Relaxed structures: Y3Ir7Ni2

One point defect at a time was put into Y3Ir7Ni2: Y vacancy (20-fold site); Ir vacancy (7-fold site). The perfect cell has 36 atoms. Its lattice was held, and the atoms relaxed.

Y3Ir7Ni2 (C2/m), relaxed in r2SCAN:
{"group": "C2/m", "cell": {"a": 9.1, "b": 5.254, "c": 8.935, "beta": 109.85}, "sites": [["Ir", "2d", 0, 0.5, 0.5], ["Ir", "4i", 0.0805, 0.5, 0.2386], ["Ir", "8j", 0.171, 0.2487, 0.7616], ["Ni", "4i", 0.1664, 0.5, 0.9998], ["Y", "2a", 0, 0, 0], ["Y", "4i", 0.14, 0, 0.4199]]}

Y3Ir7Ni2 (C2/m), relaxed in PBEsol:
{"group": "C2/m", "cell": {"a": 9.05, "b": 5.225, "c": 8.888, "beta": 109.84}, "sites": [["Ir", "2d", 0, 0.5, 0.5], ["Ir", "4i", 0.0807, 0.5, 0.2393], ["Ir", "8j", 0.1707, 0.2486, 0.7609], ["Ni", "4i", 0.1663, 0.5, 0.9996], ["Y", "2a", 0, 0, 0], ["Y", "4i", 0.1402, 0, 0.4207]]}

A neutral Y vacancy (20-fold site) in Y3Ir7Ni2 (C2/m), 36-atom cell, relaxed in r2SCAN:
{"group": "C2/m", "cell": {"a": 9.1, "b": 15.762, "c": 8.935, "beta": 109.85}, "sites": [["Ir", "2d", 0, 0.5, 0.5], ["Ir", "4h", 0, 0.1696, 0.5], ["Ir", "4i", 0.0771, 0.5, 0.2327], ["Ir", "8j", 0.0822, 0.1688, 0.2409], ["Ir", "8j", 0.1686, 0.4154, 0.7594], ["Ir", "8j", 0.1723, 0.0834, 0.756], ["Ir", "8j", 0.1725, 0.2502, 0.7702], ["Ni", "4i", 0.178, 0.5, 0.0009], ["Ni", "8j", 0.1608, 0.1593, 0.9993], ["Y", "4g", 0, 0.3329, 0], ["Y", "4i", 0.1315, 0, 0.4002], ["Y", "8j", 0.1407, 0.3343, 0.4195]]}

A neutral Y vacancy (20-fold site) in Y3Ir7Ni2 (C2/m), 36-atom cell, relaxed in PBEsol:
{"group": "C2/m", "cell": {"a": 9.05, "b": 15.674, "c": 8.888, "beta": 109.84}, "sites": [["Ir", "2d", 0, 0.5, 0.5], ["Ir", "4h", 0, 0.1697, 0.5], ["Ir", "4i", 0.0773, 0.5, 0.2331], ["Ir", "8j", 0.0826, 0.1685, 0.2419], ["Ir", "8j", 0.1686, 0.4155, 0.7584], ["Ir", "8j", 0.1714, 0.0833, 0.7551], ["Ir", "8j", 0.1725, 0.2502, 0.7699], ["Ni", "4i", 0.1784, 0.5, 0.0008], ["Ni", "8j", 0.1604, 0.1592, 0.9991], ["Y", "4g", 0, 0.333, 0], ["Y", "4i", 0.1333, 0, 0.4042], ["Y", "8j", 0.1407, 0.3341, 0.4199]]}

A neutral Ir vacancy (7-fold site) in Y3Ir7Ni2 (C2/m), 36-atom cell, relaxed in r2SCAN:
35
Lattice="-2.627 1.5167 8.4045 7.8809 -4.55 0 0 9.1 0" pbc="T T T"
Ni 7.855 -1.511 0.006
Y -0.004 0.002 0.024
Y 5.28 0.054 0.024
Ni 5.236 3.053 0.006
Y 2.593 4.5 0.024
Ir 3.944 -2.277 2.013
Ir 6.546 -2.281 1.997
Ir 2.636 -0.001 1.981
Ir 1.308 2.268 1.99
Ir 3.916 2.272 2.034
Ir 6.571 2.283 1.99
Ir -0.01 4.573 2.034
Ir 5.249 4.571 1.997
Ir 1.319 6.818 1.981
Y 0.016 -0.009 3.516
Y 5.262 0.022 3.541
Y 2.612 4.532 3.541
Ir 2.664 -1.538 4.215
Ir -0.013 3.024 4.195
Ir 5.255 3.049 4.195
Y 5.275 -3.045 4.846
Y 2.636 1.506 4.911
Y 0.014 6.064 4.911
Ir 3.903 -0.77 6.378
Ir -0.011 1.462 6.399
Ir 5.259 1.512 6.41
Ir -1.365 3.72 6.406
Ir 1.32 3.79 6.41
Ir 3.977 3.872 6.406
Ir 2.618 6.105 6.378
Ir -1.272 8.379 6.399
Ni 2.568 -1.483 8.359
Ni 0.087 -0.05 8.363
Ni 0.003 3.015 8.403
Ni -2.61 7.59 8.403

A neutral Ir vacancy (7-fold site) in Y3Ir7Ni2 (C2/m), 36-atom cell, relaxed in PBEsol:
35
Lattice="-2.6124 1.5083 8.3602 7.8372 -4.5248 0 0 9.0496 0" pbc="T T T"
Ni 7.812 -1.501 0.006
Y -0.002 0.001 0.023
Y 5.252 0.055 0.023
Ni 5.206 3.035 0.006
Y 2.578 4.473 0.023
Ir 3.924 -2.265 2.024
Ir 6.511 -2.269 1.988
Ir 2.619 -0.002 1.975
Ir 1.302 2.254 1.985
Ir 3.897 2.258 2.027
Ir 6.536 2.27 1.985
Ir -0.007 4.546 2.027
Ir 5.221 4.546 1.988
Ir 1.311 6.782 1.975
Y 0.012 -0.007 3.504
Y 5.234 0.02 3.528
Y 2.6 4.507 3.528
Ir 2.642 -1.525 4.194
Ir -0.014 3.005 4.173
Ir 5.228 3.035 4.173
Y 5.239 -3.025 4.821
Y 2.624 1.498 4.874
Y 0.015 6.029 4.874
Ir 3.878 -0.761 6.344
Ir 2.598 6.071 6.344
Ir -0.008 1.453 6.361
Ir 5.229 1.503 6.365
Ir -1.358 3.699 6.367
Ir 1.313 3.769 6.365
Ir 3.955 3.851 6.367
Ir -1.262 8.33 6.361
Ni 2.536 -1.464 8.312
Ni 0.106 -0.061 8.318
Ni 0.006 2.999 8.356
Ni -2.594 7.544 8.356
